Sn4Ge4Se7S (P1)

Sn4Ge4Se7S was modelled from SnS (Pnma) by making a 2 + 2 superlattice of Sn and Ge (010) planes, then replacing 87.5% of the S by Se in an ordered pattern.

r2SCAN+rVV10: meta-GGA DFT (VASP), gave the structure
HSE06: hybrid DFT (VASP), at the r2SCAN+rVV10 geometry
rev-vdW-DF2: plane-wave DFT (VASP), relaxed for itself

Computing times, on virtual CPUs of a shared Intel Xeon server
Method | k-points | One run
r2SCAN+rVV10 (VASP) | 6×4×3 | 6.3 min on 16 CPUs
rev-vdW-DF2 (VASP) | 6×4×3 | 3.5 min on 16 CPUs
HSE06 (VASP) | 4×2×2 | 19 min on 16 CPUs
One run is the wall time to compute the 16-atom cell from scratch, at fixed geometry with those k-points, plus any analysis of its bands, orbitals and charges, which differs between methods.

The formation energy's elemental references include the S8 molecule.

The crystal is triclinic (P1). Its primitive cell in POSCAR format:
Sn4Ge4Se7S
1.0
-4.56 -0.0104 0.0017
0.0029 -0.0648 -7.8764
-0.0271 -11.2195 -0.0897
Se S Ge Sn
7 1 4 4
Direct
0.014 0.8638 0.354
0.9995 0.3836 0.3545
0.9977 0.1162 0.6454
0.5174 0.6375 0.1482
0.5029 0.1191 0.1476
0.4872 0.8611 0.8506
0.5023 0.3827 0.8515
0.995 0.6363 0.654
0.1351 0.8762 0.1302
0.8759 0.6247 0.865
0.6295 0.6257 0.3714
0.3552 0.8655 0.6284
0.1139 0.3829 0.1113
0.8875 0.1172 0.8869
0.6109 0.1187 0.3904
0.3763 0.3887 0.6105

Property | r2SCAN+rVV10 | HSE06 | rev-vdW-DF2
Band gap (eV) | 1.06 | 1.30 | 0.68
Formation energy (eV/atom) | −0.351 | n/a | −0.374
Volume per atom (Å³) | 25.18 | n/a | 25.12
Harmonic-mean electron mass (m_e) | 0.295 | n/a | n/a
Harmonic-mean hole mass (m_e) | 0.39 | n/a | n/a

In r2SCAN+rVV10 the gap is indirect.